Hexagonal Ti6TaAlC4 from first principles

The starting structure is that of Ti3AlC2 (P6_3/mmc), with 1/2 of the Al replaced by Ta in one ordered arrangement.

How was it computed?
We optimised the atoms and lattice with plane-wave r2SCAN in our DFT code, keeping the symmetry. For comparison we relaxed it with the hybrid HSE06 (our DFT code) and PBEsol (our DFT code).

Computing times, on virtual CPUs of a shared Intel Xeon server
Method | k-points | One run
r2SCAN (our DFT code) | 13×13×2 | 2.2 min on 1 CPU
r2SCAN (VASP) | 13×13×2 | not given
PBEsol (our DFT code) | 13×13×2 | 55 s on 1 CPU
r2SCAN+D3(BJ)-ATM+SOC (our DFT code) | 13×13×2 | 4.8 min on 4 CPUs
HSE06 (our DFT code) | 12×12×2 | 1.9 min on 6 CPUs
HISS (our DFT code) | 12×12×2 | 2.1 min on 6 CPUs
One run is the wall time to compute the 12-atom cell from scratch, at fixed geometry with those k-points, plus any analysis of its bands, orbitals and charges, which differs between methods.

The formation energy's elemental references include diamond-cubic C. HSE06 tends to make a metal's bands too wide and its moments too large, so a GGA is often nearer to measurement. The density of states is a broadened average over interpolated bands, and can be 20% or more from the value at the Fermi level itself.

What does the calculation predict?
Property | r2SCAN | HSE06 | PBEsol
Formation energy (eV/atom) | −0.817 | −0.823 | −0.737
Volume per atom (Å³) | 12.81 | 12.66 | 12.53
Bulk modulus (GPa) | n/a | n/a | 179
Density of states within 0.4 eV of E_F (states/eV per atom) | 0.45 | 0.36 | 0.47
Highest phonon at Γ (cm⁻¹) | n/a | n/a | 676

It has no band gap in r2SCAN, and the states at the Fermi level are mainly Ti d and Ta d. It has none in HSE06 or HISS either.

What is known of its stability?
At 0 K, PBEsol finds an imaginary vibration in a supercell of 600 atoms, which may only come from too few k-points.

Where are the atoms?
data_Ti6TaAlC4
_symmetry_space_group_name_H-M 'P-6m2'
_symmetry_Int_Tables_number 187
_cell_length_a 3.045
_cell_length_b 3.045
_cell_length_c 19.136
_cell_angle_alpha 90
_cell_angle_beta 90
_cell_angle_gamma 120
loop_
_atom_site_label
_atom_site_fract_x
_atom_site_fract_y
_atom_site_fract_z
C1 0.3333 0.6667 0.1764
C2 0.6667 0.3333 0.3117
Al1 0 0 0
Ti1 0.6667 0.3333 0.1199
Ti2 0.3333 0.6667 0.3704
Ti3 0 0 0.2448
Ta1 0 0 0.5